Orthorhombic ZnHgPb8Se8Te2 from first principles

This crystal was built from MgPb4Se4Te (I4mm; itself made from PbSe by substitution) by replacing Mg by Hg, then replacing 50% of the Hg by Zn in an ordered pattern.

VASP relaxed the cell in r2SCAN, with PBE PAW potentials (Zn, Se, Te, Hg, Pb_d), a 450 eV cutoff, Gaussian smearing of 0.1 eV. That geometry also served for the hybrid HSE06 (VASP). A copy was also relaxed with PBEsol (Quantum ESPRESSO).

Computing times, on virtual CPUs of a shared AMD EPYC server
Method | k-points | One run
r2SCAN (VASP) | 5×5×5 | not given
r2SCAN (GPAW) | 5×5×5 | 1.8 h on 8 CPUs
PBEsol (Quantum ESPRESSO) | 5×5×5 | not given
rMS-RPBEl (VASP) | 5×5×5 | not given
HSE06 (VASP) | 3×3×3 | not given
One run is the wall time to compute the 20-atom cell from scratch, at fixed geometry with those k-points, plus any analysis of its bands, orbitals and charges, which differs between methods.

A machine-learned potential finds that this structure, once disturbed, distorts and gains at least 35 meV per atom. Spin-orbit coupling is left out of the properties listed below, though the crystal holds Hg, Pb and Te.

The crystal is orthorhombic (Amm2). Its primitive cell in extended XYZ format, in Å:
20
Lattice="-4.414 4.414 0 -4.4134 -4.4134 0 2.2067 2.2067 15.1717" pbc="T T T"
Zn 0 0 0.15
Hg -4.414 0 0.088
Se 0 0 2.601
Se -4.414 0 2.857
Se -2.207 2.207 6.043
Se -2.207 -2.207 6.122
Se 0 0 9.004
Se -4.414 0 9.047
Se -2.207 -2.207 0.025
Se -2.207 2.207 0.01
Te -2.207 2.207 12.338
Te -2.207 -2.207 12.666
Pb -2.207 2.207 2.828
Pb -2.207 -2.207 2.835
Pb 0 0 6.083
Pb -4.414 0 6.044
Pb -2.207 2.207 8.999
Pb -2.207 -2.207 9.031
Pb 0 0 12.318
Pb -4.414 0 12.285

Band gap (eV): r2SCAN gives 0.00, HSE06 gives 0.16, PBEsol gives 0.00
Formation energy (eV/atom): r2SCAN gives −0.523, PBEsol gives −0.394
Volume per atom (Å³): r2SCAN gives 29.56, PBEsol gives 28.15

It has no band gap in r2SCAN.

At 0 K, the machine-learned potential PET-OMAD-S finds it unstable, with imaginary vibration at the zone centre (down to 117i cm⁻¹).